Relaxed structures: RbAg2TlSe2

The Rb and Tl atoms of RbAg2TlSe2 were arranged in different patterns on the sites that they share. All patterns used one cell of 24 atoms with 8 of these sites, and the atoms and the lattice relaxed.

RbAg2TlSe2 (P-3m1), P-3m1 order with 25% unlike pairs, relaxed in HSE06 (VASP):
{"group": "P-3m1", "cell": {"a": 4.555, "c": 9.541}, "sites": [["Ag", "2d", "1/3", "2/3", 0.7212], ["Rb", "1a", 0, 0, 0], ["Se", "2d", "1/3", "2/3", 0.2574], ["Tl", "1b", 0, 0, 0.5]]}

RbAg2TlSe2 (P-3m1), P-3m1 order with 25% unlike pairs, relaxed in PBEsol (VASP):
{"group": "P-3m1", "cell": {"a": 4.474, "c": 9.252}, "sites": [["Ag", "2d", "1/3", "2/3", 0.2897], ["Rb", "1a", 0, 0, 0], ["Se", "2d", "1/3", "2/3", 0.7427], ["Tl", "1b", 0, 0, 0.5]]}

RbAg2TlSe2 (P-3m1), P-3m1 order with 25% unlike pairs, relaxed in r2SCAN (VASP):
{"group": "P-3m1", "cell": {"a": 4.543, "c": 9.372}, "sites": [["Ag", "2d", "1/3", "2/3", 0.2855], ["Rb", "1a", 0, 0, 0], ["Se", "2d", "1/3", "2/3", 0.7442], ["Tl", "1b", 0, 0, 0.5]]}

RbAg2TlSe2 (P-3m1), P-3m1 order with 62% unlike pairs, relaxed in HSE06 (VASP):
{"group": "P-3m1", "cell": {"a": 9.1, "c": 9.588}, "sites": [["Ag", "2d", "1/3", "2/3", 0.7757], ["Ag", "6i", 0.167, 0.334, 0.2389], ["Rb", "1a", 0, 0, 0], ["Rb", "3f", 0, 0.5, 0.5], ["Se", "2d", "1/3", "2/3", 0.2419], ["Se", "6i", 0.1665, 0.333, 0.7521], ["Tl", "1b", 0, 0, 0.5], ["Tl", "3e", 0, 0.5, 0]]}

RbAg2TlSe2 (P-3m1), P-3m1 order with 62% unlike pairs, relaxed in PBEsol (VASP):
{"group": "P-3m1", "cell": {"a": 8.942, "c": 9.293}, "sites": [["Ag", "2d", "1/3", "2/3", 0.7892], ["Ag", "6i", 0.1672, 0.3343, 0.2343], ["Rb", "1a", 0, 0, 0], ["Rb", "3f", 0, 0.5, 0.5], ["Se", "2d", "1/3", "2/3", 0.2424], ["Se", "6i", 0.1665, 0.3331, 0.7519], ["Tl", "1b", 0, 0, 0.5], ["Tl", "3e", 0, 0.5, 0]]}

RbAg2TlSe2 (P-3m1), P-3m1 order with 62% unlike pairs, relaxed in r2SCAN (VASP):
{"group": "P-3m1", "cell": {"a": 9.08, "c": 9.42}, "sites": [["Ag", "2d", "1/3", "2/3", 0.783], ["Ag", "6i", 0.1672, 0.3344, 0.2363], ["Rb", "1a", 0, 0, 0], ["Rb", "3f", 0, 0.5, 0.5], ["Se", "2d", "1/3", "2/3", 0.2445], ["Se", "6i", 0.1665, 0.333, 0.7517], ["Tl", "1b", 0, 0, 0.5], ["Tl", "3e", 0, 0.5, 0]]}

RbAg2TlSe2 (C2/m), relaxed in PBEsol (VASP):
{"group": "C2/m", "cell": {"a": 15.543, "b": 8.916, "c": 9.301, "beta": 90.01}, "sites": [["Ag", "4i", 0.1674, 0.5, 0.7204], ["Ag", "4i", 0.1692, 0, 0.7257], ["Ag", "8j", 0.082, 0.2551, 0.2652], ["Rb", "2a", 0, 0, 0], ["Rb", "2c", 0, 0, 0.5], ["Rb", "4e", 0.25, 0.25, 0], ["Se", "4i", 0.1655, 0, 0.2568], ["Se", "4i", 0.1664, 0.5, 0.2521], ["Se", "8j", 0.0841, 0.2504, 0.7477], ["Tl", "2b", 0, 0.5, 0], ["Tl", "2d", 0, 0.5, 0.5], ["Tl", "4f", 0.25, 0.25, 0.5]]}

RbAg2TlSe2 (C2/m), relaxed in r2SCAN (VASP):
{"group": "C2/m", "cell": {"a": 15.764, "b": 9.062, "c": 9.423, "beta": 90.01}, "sites": [["Ag", "4i", 0.1667, 0.5, 0.7248], ["Ag", "4i", 0.169, 0, 0.7289], ["Ag", "8j", 0.0825, 0.2548, 0.2634], ["Rb", "2a", 0, 0, 0], ["Rb", "2c", 0, 0, 0.5], ["Rb", "4e", 0.25, 0.25, 0], ["Se", "4i", 0.1658, 0, 0.2553], ["Se", "4i", 0.1666, 0.5, 0.2513], ["Se", "8j", 0.0838, 0.2499, 0.7479], ["Tl", "2b", 0, 0.5, 0], ["Tl", "2d", 0, 0.5, 0.5], ["Tl", "4f", 0.25, 0.25, 0.5]]}

RbAg2TlSe2 (Pmma), relaxed in HSE06 (VASP):
{"group": "Pmma", "cell": {"a": 9.614, "b": 4.558, "c": 7.868}, "sites": [["Ag", "2e", 0.25, 0, 0.6635], ["Ag", "2f", 0.25, 0.5, 0.1726], ["Rb", "2a", 0, 0, 0], ["Se", "2e", 0.25, 0, 0.3338], ["Se", "2f", 0.25, 0.5, 0.8336], ["Tl", "2d", 0, 0.5, 0.5]]}

RbAg2TlSe2 (Pmma), relaxed in PBEsol (VASP):
{"group": "Pmma", "cell": {"a": 9.331, "b": 4.485, "c": 7.725}, "sites": [["Ag", "2e", 0.25, 0, 0.6627], ["Ag", "2f", 0.25, 0.5, 0.1745], ["Rb", "2a", 0, 0, 0], ["Se", "2e", 0.25, 0, 0.3336], ["Se", "2f", 0.25, 0.5, 0.834], ["Tl", "2d", 0, 0.5, 0.5]]}

RbAg2TlSe2 (Pmma), relaxed in r2SCAN (VASP):
{"group": "Pmma", "cell": {"a": 9.446, "b": 4.552, "c": 7.847}, "sites": [["Ag", "2e", 0.25, 0, 0.6623], ["Ag", "2f", 0.25, 0.5, 0.1742], ["Rb", "2a", 0, 0, 0], ["Se", "2e", 0.25, 0, 0.333], ["Se", "2f", 0.25, 0.5, 0.834], ["Tl", "2d", 0, 0.5, 0.5]]}
